Crystal record: BaCu2O2 (I4/mmm)

BaCu2O2 was derived from BaCu2S2 (I4/mmm) by replacing S by O.

How was it computed?
r2SCAN: meta-GGA DFT (VASP), gave the structure
PBEsol: plane-wave DFT (GPAW), relaxed for itself
PBEsol+U: plane-wave DFT (Quantum ESPRESSO; U = 5 eV on Cu 3d with ortho-atomic projectors), at the r2SCAN geometry
MACE-MPA-0: machine-learned potential, relaxed for itself

Computing times, on virtual CPUs of a shared server
Method | k-points | One run
r2SCAN (VASP) | 8×8×8 | not given
r2SCAN (GPAW) | 8×8×8 | 4.4 min on 8 CPUs
PBEsol (GPAW) | 8×8×8 | 2.5 min on 2 CPUs
PBEsol+U (Quantum ESPRESSO) | 8×8×8 | not given
MS2 (GPAW) | 8×8×8 | 15 min on 2 CPUs
MACE-MPA-0 | n/a | under 1 s on 1 CPU
One run is the wall time to compute the 5-atom cell from scratch, at fixed geometry with those k-points, plus any analysis of its bands, orbitals and charges, which differs between methods.

A machine-learned potential finds that this structure, once disturbed, distorts and gains at least 289 meV per atom.

What does the calculation predict?
Property | r2SCAN | PBEsol | PBEsol+U | MACE-MPA-0
Band gap (eV) | 0.00 | 0.00 | 0.43 | n/a
Formation energy (eV/atom) | −1.161 | −1.000 | n/a | −1.052
Volume per atom (Å³) | 13.60 | 13.39 | n/a | 14.37
Harmonic-mean electron mass (m_e) | n/a | n/a | 0.238 | n/a
Highest TO phonon at Γ (cm⁻¹) | n/a | 392 | n/a | 354

It has no band gap in r2SCAN.

What is known of its stability?
At 0 K, PBEsol finds it unstable, with imaginary vibration at the zone centre (down to 243i cm⁻¹).

Where are the atoms?
The crystal is tetragonal (I4/mmm). Its primitive cell in extended XYZ format, in Å:
5
Lattice="0 -3.4574 0 -3.4574 0 0 1.7287 -1.7287 -5.6867" pbc="T T T"
O 0 -3.457 -4.208
O -1.729 -1.729 -1.478
Cu -1.729 -3.457 -2.843
Cu 0 -1.729 -2.843
Ba 0 0 0